Relaxed structures: Al2Si4O11

In Al2Si4O11, every O atom was replaced by S or Se. Each began in the structure of Al2Si4O11, and the atoms and the lattice relaxed within its symmetry.

Al2Si4S11 (P-1), unstable to distortion according to a learned potential, relaxed in rev-vdW-DF2 (VASP):
{"group": "P-1", "cell": {"a": 6.272, "b": 6.277, "c": 11.953, "alpha": 80.86, "beta": 84.58, "gamma": 60.57}, "sites": [["Al", "2i", 0.193, 0.1951, 0.9989], ["S", "1a", 0, 0, 0], ["S", "2i", 0.151, 0.3272, 0.6335], ["S", "2i", 0.1687, 0.4599, 0.1128], ["S", "2i", 0.2138, 0.0339, 0.3698], ["S", "2i", 0.4837, 0.4042, 0.3542], ["S", "2i", 0.4984, 0.2033, 0.8868], ["Si", "2i", 0.1743, 0.3884, 0.2934], ["Si", "2i", 0.4826, 0.2663, 0.7066]]}

Al2Si4S11 (P-1), unstable to distortion according to a learned potential, relaxed in r2SCAN+D3(BJ) (VASP):
{"group": "P-1", "cell": {"a": 6.25, "b": 6.252, "c": 11.948, "alpha": 80.8, "beta": 84.71, "gamma": 60.81}, "sites": [["Al", "2i", 0.1933, 0.1933, 0.9997], ["S", "1a", 0, 0, 0], ["S", "2i", 0.1514, 0.3313, 0.635], ["S", "2i", 0.1585, 0.46, 0.1133], ["S", "2i", 0.2182, 0.0346, 0.3679], ["S", "2i", 0.4792, 0.4095, 0.3511], ["S", "2i", 0.4978, 0.1942, 0.8865], ["Si", "2i", 0.1724, 0.3901, 0.2921], ["Si", "2i", 0.4838, 0.2642, 0.7078]]}

Al2Si4Se11 (P-1), unstable to distortion according to a learned potential, relaxed in rev-vdW-DF2 (VASP) (doubtful: the result may have an error that comes from the set-up or the analysis):
{"group": "P-1", "cell": {"a": 6.45, "b": 6.524, "c": 12.769, "alpha": 85.37, "beta": 85.27, "gamma": 61.86}, "sites": [["Al", "2i", 0.1178, 0.2687, 0.9463], ["Se", "1a", 0, 0, 0], ["Se", "2i", 0.135, 0.3408, 0.6276], ["Se", "2i", 0.2037, 0.0097, 0.3725], ["Se", "2i", 0.2381, 0.3954, 0.1111], ["Se", "2i", 0.4801, 0.2403, 0.879], ["Se", "2i", 0.4919, 0.6379, 0.6411], ["Si", "2i", 0.1859, 0.3518, 0.2947], ["Si", "2i", 0.4673, 0.3021, 0.7027]]}

Al2Si4Se11 (P-1), unstable to distortion according to a learned potential, relaxed in r2SCAN+D3(BJ) (VASP) (doubtful: the result may have an error that comes from the set-up or the analysis):
{"group": "P-1", "cell": {"a": 6.43, "b": 6.492, "c": 12.751, "alpha": 85.01, "beta": 85.2, "gamma": 62.05}, "sites": [["Al", "2i", 0.1195, 0.2665, 0.9501], ["Se", "1a", 0, 0, 0], ["Se", "2i", 0.1363, 0.3446, 0.6297], ["Se", "2i", 0.2079, 0.011, 0.3692], ["Se", "2i", 0.2299, 0.3997, 0.1112], ["Se", "2i", 0.4755, 0.24, 0.8793], ["Se", "2i", 0.4984, 0.6305, 0.6441], ["Si", "2i", 0.1837, 0.3549, 0.2932], ["Si", "2i", 0.468, 0.2988, 0.7049]]}
